InAl3O6 (C2/m)

InAl3O6 was modelled from InGa3O6 (Cm; itself made from Ga2O3 by substitution) by replacing Ga by Al.

How was it computed?
We optimised the atoms and lattice with plane-wave PBEsol in Quantum ESPRESSO, keeping the symmetry. We then ran the hybrid PBE0@PBE (GPAW) and the hybrid HSE06 (VASP) on the result. For comparison we relaxed it with the machine-learned potential MACE-MPA-0.

Computing times, on virtual CPUs of a shared server
Method | k-points | One run
PBEsol (Quantum ESPRESSO) | 8×4×8 | 87 s on 4 CPUs
PBE0@PBE (GPAW) | 4×2×4 | not given
HSE06 (VASP) | 4×2×4 | not given
MACE-MPA-0 | n/a | under 1 s on 1 CPU
One run is the wall time to compute the 10-atom cell from scratch, at fixed geometry with those k-points, plus any analysis of its bands, orbitals and charges, which differs between methods.

Where are the atoms?
The crystal is monoclinic (C2/m). Its primitive cell in POSCAR format:
InAl3O6
1.0
0 0 3.1869
-1.8991 6.3449 0
-4.4074 -3.0529 -1.5935
O Al In
6 3 1
Direct
0.4893 0.2522 0.9786
0.5266 0.6892 0.0532
0.1734 0.6108 0.3468
0.8004 0.4532 0.6008
0.8996 0.8468 0.7992
0.2107 0.0478 0.4214
0.6278 0.4731 0.2555
0.35 0.65 0.7
0.0722 0.8269 0.1444
0.85 0.15 0.7

In has 6 O at 2.15 to 2.23 Å.

What does the calculation predict?
Band gap (eV): PBEsol gives 3.26, PBE0@PBE gives 5.66, HSE06 gives 4.97
Formation energy (eV/atom): PBEsol gives −2.622, MACE-MPA-0 gives −2.706
Volume per atom (Å³): PBEsol gives 10.76, MACE-MPA-0 gives 11.07
Bulk modulus (GPa): MACE-MPA-0 gives 144
Harmonic-mean electron mass (m_e): PBEsol gives 0.342

In PBEsol the gap is indirect; the valence edge is mainly O p.

What is known of its stability?
At 0 K, MACE-MPA-0 finds no imaginary vibration in a supercell of 20 atoms.